Relaxed structures: Sn2FeNbO6

A uniaxial stress strained Sn2FeNbO6 along [010]. Positive strain is tensile. Indices refer to the conventional cell of the ordered crystal (Pmm2). The atoms and the rest of the lattice relaxed, so that the only stress is the imposed one.

Sn2FeNbO6 (Pmm2), spin-polarized, unstable to distortion according to a learned potential, relaxed in rev-vdW-DF2 (VASP):
{"group": "Pmm2", "cell": {"a": 3.827, "b": 7.796, "c": 4.62}, "sites": [["Fe", "1b", 0, 0.5, 0.858], ["Nb", "1a", 0, 0, 0.8757], ["O", "1a", 0, 0, 0.4888], ["O", "1b", 0, 0.5, 0.4646], ["O", "1c", 0.5, 0, 0.9888], ["O", "1d", 0.5, 0.5, 0.0018], ["O", "2g", 0, 0.2462, 0.9949], ["Sn", "2h", 0.5, 0.2813, 0.3062]]}

Sn2FeNbO6 (Pmm2), -1.6% uniaxial strain along [010], spin-polarized, relaxed in rev-vdW-DF2 (VASP):
{"group": "Pmm2", "cell": {"a": 3.84, "b": 7.671, "c": 4.675}, "sites": [["Fe", "1b", 0, 0.5, 0.8567], ["Nb", "1a", 0, 0, 0.8723], ["O", "1a", 0, 0, 0.4898], ["O", "1b", 0, 0.5, 0.4676], ["O", "1c", 0.5, 0, 0.9838], ["O", "1d", 0.5, 0.5, 0.0016], ["O", "2g", 0, 0.2469, 0.9983], ["Sn", "2h", 0.5, 0.28, 0.3057]]}

Sn2FeNbO6 (Pmm2), -0.8% uniaxial strain along [010], spin-polarized, relaxed in rev-vdW-DF2 (VASP):
{"group": "Pmm2", "cell": {"a": 3.833, "b": 7.734, "c": 4.648}, "sites": [["Fe", "1b", 0, 0.5, 0.8574], ["Nb", "1a", 0, 0, 0.874], ["O", "1a", 0, 0, 0.4893], ["O", "1b", 0, 0.5, 0.4661], ["O", "1c", 0.5, 0, 0.9863], ["O", "1d", 0.5, 0.5, 0.0018], ["O", "2g", 0, 0.2466, 0.9965], ["Sn", "2h", 0.5, 0.2807, 0.306]]}

Sn2FeNbO6 (Pmm2), +0.8% uniaxial strain along [010], spin-polarized, relaxed in rev-vdW-DF2 (VASP):
{"group": "Pmm2", "cell": {"a": 3.822, "b": 7.858, "c": 4.593}, "sites": [["Fe", "1b", 0, 0.5, 0.8587], ["Nb", "1a", 0, 0, 0.8774], ["O", "1a", 0, 0, 0.4884], ["O", "1b", 0, 0.5, 0.463], ["O", "1c", 0.5, 0, 0.9908], ["O", "1d", 0.5, 0.5, 0.0018], ["O", "2g", 0, 0.2459, 0.9936], ["Sn", "2h", 0.5, 0.2818, 0.3064]]}

Sn2FeNbO6 (Pmm2), +1.6% uniaxial strain along [010], spin-polarized, relaxed in rev-vdW-DF2 (VASP):
{"group": "Pmm2", "cell": {"a": 3.818, "b": 7.921, "c": 4.566}, "sites": [["Fe", "1b", 0, 0.5, 0.8593], ["Nb", "1a", 0, 0, 0.8792], ["O", "1a", 0, 0, 0.4879], ["O", "1b", 0, 0.5, 0.4614], ["O", "1c", 0.5, 0, 0.9928], ["O", "1d", 0.5, 0.5, 0.0016], ["O", "2g", 0, 0.2454, 0.9924], ["Sn", "2h", 0.5, 0.2823, 0.3065]]}

Sn2FeNbO6 (Pmm2), +1.6% uniaxial strain along [010], other dimensions held, spin-polarized, relaxed in rev-vdW-DF2 (VASP):
{"group": "Pmm2", "cell": {"a": 3.827, "b": 7.921, "c": 4.622}, "sites": [["Fe", "1b", 0, 0.5, 0.8577], ["Nb", "1a", 0, 0, 0.879], ["O", "1a", 0, 0, 0.493], ["O", "1b", 0, 0.5, 0.4647], ["O", "1c", 0.5, 0, 0.9919], ["O", "1d", 0.5, 0.5, 0.0017], ["O", "2g", 0, 0.2454, 0.9932], ["Sn", "2h", 0.5, 0.2824, 0.3028]]}
